Relaxed structures: MnCo2PtNi4

In MnCo2PtNi4, every Co atom was replaced by Ru or Pd. Each began in the structure of MnCo2PtNi4, and the atoms and the lattice relaxed within its symmetry.

MnCo2PtNi4 (P4/mmm), spin-polarized, relaxed in OFR2 (VASP):
{"group": "P4/mmm", "cell": {"a": 3.536, "c": 7.27}, "sites": [["Co", "1a", 0, 0, 0], ["Co", "1b", 0, 0, 0.5], ["Mn", "1c", 0.5, 0.5, 0], ["Ni", "4i", 0, 0.5, 0.2459], ["Pt", "1d", 0.5, 0.5, 0.5]]}

MnCo2PtNi4 (P4/mmm), spin-polarized, relaxed in HSE06 (our DFT code) (doubtful):
{"group": "P4/mmm", "cell": {"a": 3.673, "c": 7.27}, "sites": [["Co", "1a", 0, 0, 0], ["Co", "1b", 0, 0, 0.5], ["Mn", "1c", 0.5, 0.5, 0], ["Ni", "4i", 0, 0.5, 0.2472], ["Pt", "1d", 0.5, 0.5, 0.5]]}

MnPd2PtNi4 (P4/mmm), spin-polarized, relaxed in OFR2 (VASP):
{"group": "P4/mmm", "cell": {"a": 3.729, "c": 7.21}, "sites": [["Mn", "1c", 0.5, 0.5, 0], ["Ni", "4i", 0, 0.5, 0.2472], ["Pd", "1a", 0, 0, 0], ["Pd", "1b", 0, 0, 0.5], ["Pt", "1d", 0.5, 0.5, 0.5]]}

MnPd2PtNi4 (P4/mmm), spin-polarized, relaxed in HSE06 (our DFT code):
{"group": "P4/mmm", "cell": {"a": 3.767, "c": 7.641}, "sites": [["Mn", "1c", 0.5, 0.5, 0], ["Ni", "4i", 0, 0.5, 0.253], ["Pd", "1a", 0, 0, 0], ["Pd", "1b", 0, 0, 0.5], ["Pt", "1d", 0.5, 0.5, 0.5]]}

MnRu2PtNi4 (P4/mmm), held on the lattice of MnCo2PtNi4, spin-polarized, relaxed in PBEsol (our DFT code):
{"group": "P4/mmm", "cell": {"a": 3.528, "c": 7.217}, "sites": [["Mn", "1c", 0.5, 0.5, 0], ["Ni", "4i", 0, 0.5, 0.2435], ["Pt", "1d", 0.5, 0.5, 0.5], ["Ru", "1a", 0, 0, 0], ["Ru", "1b", 0, 0, 0.5]]}

MnRu2PtNi4 (P4/mmm), held on the lattice of MnCo2PtNi4, spin-polarized, relaxed in r2SCAN (our DFT code) (doubtful):
{"group": "P4/mmm", "cell": {"a": 3.57, "c": 7.322}, "sites": [["Mn", "1c", 0.5, 0.5, 0], ["Ni", "4i", 0, 0.5, 0.247], ["Pt", "1d", 0.5, 0.5, 0.5], ["Ru", "1a", 0, 0, 0], ["Ru", "1b", 0, 0, 0.5]]}
